La2NiHfO6 (R-3)

This crystal was modelled from La2NiTiO6 (R-3) by replacing Ti by Hf.

How was it computed?
We optimised the atoms and lattice with plane-wave HSE06 in our DFT code, keeping the symmetry. We then ran r2SCAN+rVV10 (our DFT code) on the result. For comparison we relaxed it with r2SCAN (our DFT code) and the machine-learned potential CHGNet 0.3.0.

Computing times, on virtual CPUs of a shared AMD EPYC server
Method | k-points | One run
HSE06 (our DFT code) | 7×7×7 | 59 s on 12 CPUs
r2SCAN (our DFT code) | 7×7×7 | 2.8 min on 1 CPU
r2SCAN+rVV10 (our DFT code) | 7×7×7 | 67 s on 1 CPU
HSEsol (our DFT code) | 4×4×4 | 74 s on 2 CPUs
CHGNet 0.3.0 | n/a | under 1 s on 1 CPU
PBEsol+DMFT (w2dynamics) | 8×8×8 | not given
One run is the wall time to compute the 10-atom cell from scratch, at fixed geometry with those k-points, plus any analysis of its bands, orbitals and charges, which differs between methods. DMFT's k-points and times are for primitive cells, which can have fewer atoms, and one run covers its bands and all the iterations of its loop.

Bulk La2NiHfO6 was computed with parallel spins. At its relaxed geometry under PBEsol, the lower of two antiparallel starts ends about 15 meV per magnetic atom lower, so the moment, gap and stability given are not the ground state's.

Where are the atoms?
Trigonal, R-3 (No. 148, hexagonal axes), with a = 5.731 Å, c = 13.664 Å
O 18f (0.0009, 0.4127, 0.2495)
Hf 3b (0, 0, 1/2)
Ni 3a (0, 0, 0)
La 6c (0, 0, 0.2460)

La has 3 O at 2.36 Å; Hf has 6 O at 2.06 Å; Ni has 6 O at 2.08 Å.

What does the calculation predict?
Property | HSE06 | r2SCAN | CHGNet 0.3.0 | r2SCAN+rVV10
Band gap (eV) | 5.10 | 2.89 | n/a | 2.89
Formation energy (eV/atom) | −3.165 | −3.244 | n/a | n/a
Spin moment per atom (μB) | 0.20 | 0.20 | n/a | 0.20
Volume per atom (Å³) | 12.96 | 12.94 | 13.16 | n/a

PBEsol in our DFT code disagrees on the band gap, giving 1.28 eV. The Bethe-Salpeter method HSE06+BSE in the program VASP has no result, as it failed a test of convergence. Dynamical mean-field theory (PBEsol+DMFT in w2dynamics; U = 8.9 eV and J = 0.93 eV on Ni d; a static U of 8 eV on O p; no 4f states) describes the paramagnet at 600 K. Such results depend on U and J, and a gap is typically 0.6 eV off. The paramagnet is an insulator, whose states are 67% Ni d just below the gap and 2% just above. It has a gap of about 4.6 eV and unscreened d moments of up to 1.9 μB.

What is known of its stability?
At 0 K, CHGNet 0.3.0 finds it unstable, with imaginary vibration at the zone centre (down to 43i cm⁻¹).